Computed properties of MoCoCdAl9 (P-6m2)

The starting structure is that of CaCo2Al9 (P6/mmm), with Ca replaced by Cd and half of the Co replaced by Mo in one ordered arrangement.

How was it computed?
PBE: plane-wave DFT (GPAW), gave the structure
PET-OMat-S: machine-learned potential, relaxed for itself
LAK: meta-GGA DFT (VASP), at the PBE geometry

Computing times, on virtual CPUs of a shared server
Method | k-points | One run
PBE (GPAW) | 4×4×10 | 2.6 min on 2 CPUs
LAK (VASP) | 4×4×10 | not given
PET-OMat-S | n/a | under 1 s on 1 CPU
One run is the wall time to compute the 12-atom cell from scratch, at fixed geometry with those k-points, plus any analysis of its bands, orbitals and charges, which differs between methods.

A machine-learned potential finds that this structure, once disturbed, distorts and gains at least 46 meV per atom. The density of states is a broadened average over interpolated bands, and can be 20% or more from the value at the Fermi level itself. The properties listed below are for a state without spin. A further run found that under PBE a magnetic state lies lower, so the missing moment comes from the set-up and isn't that functional's prediction. The k-mesh alone can make changes of about 3% in the density of states, so its trend here is hardly resolved. A review of the runs doubts the density of states, as the average over energy may be far from the value at the Fermi level itself, and can even change the other way.

What does the calculation predict?
Method | Formation energy (eV/atom) | Volume per atom (Å³) | Bulk modulus (GPa) | Density of states within 0.4 eV of E_F (states/eV per atom)
PBE | −0.083 | 16.58 | n/a | 0.48
PET-OMat-S | −0.081 | 16.75 | 64 | n/a
LAK | n/a | n/a | n/a | 0.42

It has no band gap in PBE.

What is known of its stability?
At 0 K, PET-OMat-S finds it unstable, with imaginary vibration at the zone centre (down to 63i cm⁻¹).

Where are the atoms?
Hexagonal, P-6m2 (No. 187), with a = 8.707 Å, c = 3.031 Å
Al 3j (0.5038, 0.0075, 0), 3k (0.1831, 0.3661, 1/2), 3k (0.3897, 0.1948, 1/2)
Co 1e (2/3, 1/3, 0)
Mo 1c (1/3, 2/3, 0)
Cd 1a (0, 0, 0)